Orthorhombic Zr2AuZn from first principles

The starting structure is a calculated one from the Alexandria database (agm003171613).

Our DFT code relaxed the cell in r2SCAN, with our DFT code's soft PAW datasets, plane waves to 500 eV, Gaussian smearing of 0.1 eV. A copy was also relaxed with PBEsol (our DFT code).

Computing times, on virtual CPUs of a shared AMD EPYC server
Method | k-points | One run
r2SCAN (our DFT code) | 12×8×7 | 88 s on 1 CPU
PBEsol (our DFT code) | 12×8×7 | 62 s on 1 CPU
r2SCAN+rVV10 (VASP) | 12×8×7 | not given
M11-L (VASP) | 12×8×7 | not given
HSE06 (our DFT code) | 10×7×6 | 2.4 min on 4 CPUs
HSE12s+SOC (our DFT code) | 10×7×6 | 7 min on 12 CPUs
One run is the wall time to compute the 4-atom cell from scratch, at fixed geometry with those k-points, plus any analysis of its bands, orbitals and charges, which differs between methods.

The plasma energy is the unscreened one, from the bands' slopes on the Fermi surface, which was sampled on a fine grid of its own, and not on the k-mesh. It is not the plasmon's energy, which is shifted by transitions between bands. Among metals that have been measured, Drude fits to optical data mostly come within 10% of such values for simple and noble metals. They are up to about 40% lower for transition metals and their compounds, and lower still for strongly correlated ones. The mean over directions is a root mean square. Spin-orbit coupling can matter with Au: in tests on metals with 5d elements, it lowered the plasma energy by 5% typically and 17% at most. The resistivity is only the part that phonons cause in a perfect, ordered crystal, by the Boltzmann equation with harmonic phonons and no thermal expansion. In tests, half of 74 compounds measured 1.1 to 2 times r2SCAN's value, or 1.2 to 2.1 times PBEsol's, in part from their defects. A quarter measured more, carbides often several times as much, and a few about a third less than was computed. Spin-orbit coupling is left out, and can matter with Au: in tests with Ta, W, Re, Ir and Pt, leaving it out put the resistivity 4 to 36% low. With a mean free path under about 3 nm a real metal's resistivity begins to saturate. That is left out, and may be why PBEsol puts titanium's and vanadium's about 25% high. Vanadium's is 60% high in r2SCAN, which makes its coupling too strong. The mean over directions is the inverse of the mean conductivity, and is near a polycrystal's value.

data_Zr2AuZn
_symmetry_space_group_name_H-M 'Pmm2'
_symmetry_Int_Tables_number 25
_cell_length_a 3.078
_cell_length_b 4.841
_cell_length_c 5.11
_cell_angle_alpha 90
_cell_angle_beta 90
_cell_angle_gamma 90
loop_
_atom_site_label
_atom_site_fract_x
_atom_site_fract_y
_atom_site_fract_z
Zn1 0.5 0.5 0.8974
Zr1 0 0 0.9957
Zr2 0 0.5 0.3995
Au1 0.5 0 0.528

Method | Formation energy (eV/atom) | Volume per atom (Å³) | Resistivity from phonons at 300 K (mean over directions), in μΩ cm | Drude plasma energy (mean over directions), in eV
r2SCAN | −0.385 | 19.04 | 72.6 | 3.85
PBEsol | −0.389 | 18.45 | 47.8 | 3.97

It has no band gap in r2SCAN, and the states at the Fermi level are mainly Zr d. It has none in HSE06 or HSE12s+SOC either.

At 0 K, r2SCAN finds no imaginary vibration in a supercell of 96 atoms.